Relaxed structures: Cd4STe3

In Cd4STe3, every Cd atom was replaced by Mg, Zn or Hg. Each began in the structure of Cd4STe3, and the atoms and the lattice relaxed within its symmetry.

Cd4STe3 (R3m), relaxed in optPBE-vdW (VASP):
{"group": "R3m", "cell": {"a": 4.576, "c": 44.889}, "sites": [["Cd", "3a", 0, 0, 0.0021], ["Cd", "3a", 0, 0, 0.2482], ["Cd", "3a", 0, 0, 0.4943], ["Cd", "3a", 0, 0, 0.7559], ["S", "3a", 0, 0, 0.8134], ["Te", "3a", 0, 0, 0.0658], ["Te", "3a", 0, 0, 0.312], ["Te", "3a", 0, 0, 0.5583]]}

Cd4STe3 (R3m), relaxed in HSEsol (our DFT code):
{"group": "R3m", "cell": {"a": 4.462, "c": 43.814}, "sites": [["Cd", "3a", 0, 0, 0.0021], ["Cd", "3a", 0, 0, 0.2483], ["Cd", "3a", 0, 0, 0.4943], ["Cd", "3a", 0, 0, 0.7559], ["S", "3a", 0, 0, 0.8134], ["Te", "3a", 0, 0, 0.0658], ["Te", "3a", 0, 0, 0.312], ["Te", "3a", 0, 0, 0.5583]]}

Cd4STe3 (R3m), relaxed in HSE06 (our DFT code):
{"group": "R3m", "cell": {"a": 4.521, "c": 44.383}, "sites": [["Cd", "3a", 0, 0, 0.2441], ["Cd", "3a", 0, 0, 0.5056], ["Cd", "3a", 0, 0, 0.7517], ["Cd", "3a", 0, 0, 0.998], ["S", "3a", 0, 0, 0.1868], ["Te", "3a", 0, 0, 0.4416], ["Te", "3a", 0, 0, 0.688], ["Te", "3a", 0, 0, 0.9342]]}

Mg4STe3 (R3m), relaxed in r2SCAN (our DFT code):
{"group": "R3m", "cell": {"a": 4.423, "c": 43.605}, "sites": [["Mg", "3a", 0, 0, 0.2429], ["Mg", "3a", 0, 0, 0.5064], ["Mg", "3a", 0, 0, 0.7521], ["Mg", "3a", 0, 0, 0.9976], ["S", "3a", 0, 0, 0.1869], ["Te", "3a", 0, 0, 0.4424], ["Te", "3a", 0, 0, 0.688], ["Te", "3a", 0, 0, 0.9336]]}

Mg4STe3 (R3m), relaxed in optPBE-vdW (VASP):
{"group": "R3m", "cell": {"a": 4.452, "c": 43.896}, "sites": [["Mg", "3a", 0, 0, 0.0024], ["Mg", "3a", 0, 0, 0.2479], ["Mg", "3a", 0, 0, 0.4936], ["Mg", "3a", 0, 0, 0.7571], ["S", "3a", 0, 0, 0.8131], ["Te", "3a", 0, 0, 0.0664], ["Te", "3a", 0, 0, 0.312], ["Te", "3a", 0, 0, 0.5576]]}

Mg4STe3 (R3m), relaxed in HSEsol (our DFT code):
{"group": "R3m", "cell": {"a": 4.389, "c": 43.33}, "sites": [["Mg", "3a", 0, 0, 0.2428], ["Mg", "3a", 0, 0, 0.5065], ["Mg", "3a", 0, 0, 0.7521], ["Mg", "3a", 0, 0, 0.9976], ["S", "3a", 0, 0, 0.1868], ["Te", "3a", 0, 0, 0.4426], ["Te", "3a", 0, 0, 0.6881], ["Te", "3a", 0, 0, 0.9336]]}

Mg4STe3 (R3m), relaxed in HSE06 (our DFT code):
{"group": "R3m", "cell": {"a": 4.42, "c": 43.607}, "sites": [["Mg", "3a", 0, 0, 0.2429], ["Mg", "3a", 0, 0, 0.5064], ["Mg", "3a", 0, 0, 0.7521], ["Mg", "3a", 0, 0, 0.9976], ["S", "3a", 0, 0, 0.1869], ["Te", "3a", 0, 0, 0.4424], ["Te", "3a", 0, 0, 0.688], ["Te", "3a", 0, 0, 0.9336]]}

Zn4STe3 (R3m), relaxed in optPBE-vdW (VASP):
{"group": "R3m", "cell": {"a": 4.274, "c": 41.743}, "sites": [["S", "3a", 0, 0, 0.8127], ["Te", "3a", 0, 0, 0.066], ["Te", "3a", 0, 0, 0.3122], ["Te", "3a", 0, 0, 0.5586], ["Zn", "3a", 0, 0, 0.002], ["Zn", "3a", 0, 0, 0.2482], ["Zn", "3a", 0, 0, 0.4943], ["Zn", "3a", 0, 0, 0.756]]}

Zn4STe3 (R3m), relaxed in HSEsol (our DFT code):
{"group": "R3m", "cell": {"a": 4.176, "c": 40.861}, "sites": [["S", "3a", 0, 0, 0.1871], ["Te", "3a", 0, 0, 0.4415], ["Te", "3a", 0, 0, 0.6878], ["Te", "3a", 0, 0, 0.9341], ["Zn", "3a", 0, 0, 0.2439], ["Zn", "3a", 0, 0, 0.5058], ["Zn", "3a", 0, 0, 0.7518], ["Zn", "3a", 0, 0, 0.998]]}

Hg4STe3 (R3m), relaxed in optPBE-vdW (VASP):
{"group": "R3m", "cell": {"a": 4.62, "c": 45.23}, "sites": [["Hg", "3a", 0, 0, 0.2444], ["Hg", "3a", 0, 0, 0.5056], ["Hg", "3a", 0, 0, 0.7516], ["Hg", "3a", 0, 0, 0.9978], ["S", "3a", 0, 0, 0.1867], ["Te", "3a", 0, 0, 0.4415], ["Te", "3a", 0, 0, 0.6881], ["Te", "3a", 0, 0, 0.9344]]}

Hg4STe3 (R3m), relaxed in HSEsol (our DFT code):
{"group": "R3m", "cell": {"a": 4.474, "c": 43.81}, "sites": [["Hg", "3a", 0, 0, 0.2446], ["Hg", "3a", 0, 0, 0.5053], ["Hg", "3a", 0, 0, 0.7515], ["Hg", "3a", 0, 0, 0.9979], ["S", "3a", 0, 0, 0.1868], ["Te", "3a", 0, 0, 0.4414], ["Te", "3a", 0, 0, 0.688], ["Te", "3a", 0, 0, 0.9345]]}

Hg4STe3 (R3m), relaxed in HSE06 (our DFT code):
{"group": "R3m", "cell": {"a": 4.535, "c": 44.378}, "sites": [["Hg", "3a", 0, 0, 0.0021], ["Hg", "3a", 0, 0, 0.2485], ["Hg", "3a", 0, 0, 0.4949], ["Hg", "3a", 0, 0, 0.7553], ["S", "3a", 0, 0, 0.813], ["Te", "3a", 0, 0, 0.0655], ["Te", "3a", 0, 0, 0.312], ["Te", "3a", 0, 0, 0.5587]]}

Hg4STe3 (R3m), held on the lattice of Cd4STe3, relaxed in optPBE-vdW (VASP):
{"group": "R3m", "cell": {"a": 4.576, "c": 44.881}, "sites": [["Hg", "3a", 0, 0, 0.0023], ["Hg", "3a", 0, 0, 0.2484], ["Hg", "3a", 0, 0, 0.4942], ["Hg", "3a", 0, 0, 0.7558], ["S", "3a", 0, 0, 0.8135], ["Te", "3a", 0, 0, 0.0656], ["Te", "3a", 0, 0, 0.3118], ["Te", "3a", 0, 0, 0.5583]]}

Hg4STe3 (R3m), held on the lattice of Cd4STe3, relaxed in HSEsol (our DFT code):
{"group": "R3m", "cell": {"a": 4.462, "c": 43.812}, "sites": [["Hg", "3a", 0, 0, 0.0022], ["Hg", "3a", 0, 0, 0.2486], ["Hg", "3a", 0, 0, 0.4947], ["Hg", "3a", 0, 0, 0.7555], ["S", "3a", 0, 0, 0.8131], ["Te", "3a", 0, 0, 0.0655], ["Te", "3a", 0, 0, 0.312], ["Te", "3a", 0, 0, 0.5586]]}

Hg4STe3 (R3m), held on the lattice of Cd4STe3, relaxed in HSE06 (our DFT code):
{"group": "R3m", "cell": {"a": 4.521, "c": 44.379}, "sites": [["Hg", "3a", 0, 0, 0.2446], ["Hg", "3a", 0, 0, 0.5051], ["Hg", "3a", 0, 0, 0.7514], ["Hg", "3a", 0, 0, 0.9979], ["S", "3a", 0, 0, 0.187], ["Te", "3a", 0, 0, 0.4413], ["Te", "3a", 0, 0, 0.688], ["Te", "3a", 0, 0, 0.9346]]}
